Relaxed structures: Co

Films of Co with (001) faces were cut to different thicknesses. Each has the bulk's composition, and bare surfaces. The in-plane lattice was held at the bulk's, and all atoms relaxed.

The (001) surface of Co (Fm-3m), 13.9 Å film, spin-polarized, relaxed in PBEsol:
8
Lattice="2.4538 0 0 0 2.4538 0 0 0 25.1439" pbc="T T F"
Co 1.227 1.227 6.572
Co 0 0 8.232
Co 1.227 1.227 9.986
Co 0 0 11.704
Co 1.227 1.227 13.44
Co 0 0 15.158
Co 1.227 1.227 16.912
Co 0 0 18.572

The (001) surface of Co (Fm-3m), 19.1 Å film, spin-polarized, relaxed in PBEsol:
11
Lattice="2.4538 0 0 0 2.4538 0 0 0 30.3484" pbc="T T F"
Co 1.227 1.227 6.574
Co 0 0 8.236
Co 1.227 1.227 9.99
Co 0 0 11.712
Co 1.227 1.227 13.445
Co 0 0 15.174
Co 1.227 1.227 16.904
Co 0 0 18.636
Co 1.227 1.227 20.358
Co 0 0 22.112
Co 1.227 1.227 23.775
